Relaxed structures: WN

Films of WN with (10-10) faces were cut to different thicknesses. Each has the bulk's composition, and bare surfaces. The in-plane lattice was held at the bulk's, and all atoms relaxed.

The (10-10) surface of WN (P63mc), 5.0 Å film, relaxed in LDA (GPAW) (doubtful):
8
Lattice="2.8695 0 0 0 6.3265 0 0 0 16.3243" pbc="T T F"
N 0 2.875 6.464
N 1.435 6.039 6.464
W 0 1.079 7.024
W 1.435 4.242 7.024
W 1.435 1.079 9.3
W 0 4.242 9.301
N 1.435 2.875 9.861
N 0 6.039 9.861

The (10-10) surface of WN (P63mc), 10.0 Å film, relaxed in LDA (GPAW) (doubtful):
16
Lattice="2.8695 0 0 0 6.3265 0 0 0 21.3109" pbc="T T F"
N 0 2.527 6.357
N 1.435 5.747 6.51
W 1.435 3.853 6.896
W 0 0.758 7.119
N 0 0.019 9.001
W 0 4.392 9.13
W 1.435 1.454 9.539
N 1.435 3.392 10.158
N 1.435 0.229 11.153
W 1.435 4.618 11.772
W 0 1.228 12.18
N 0 3.182 12.31
W 0 3.922 14.192
W 1.435 0.69 14.415
N 1.435 2.583 14.8
N 0 5.69 14.954
